Relaxed structures: BeZnS2

In BeZnS2, every Be atom was replaced by Cd or Hg. Each began in the structure of BeZnS2, and the atoms and the lattice relaxed within its symmetry.

CdZnS2 (P3m1), relaxed in PBEsol (VASP):
{"group": "P3m1", "cell": {"a": 3.938, "c": 6.532}, "sites": [["Cd", "1a", 0, 0, 0.5067], ["S", "1a", 0, 0, 0.8915], ["S", "1c", "2/3", "1/3", 0.3531], ["Zn", "1c", "2/3", "1/3", 0.9987]]}
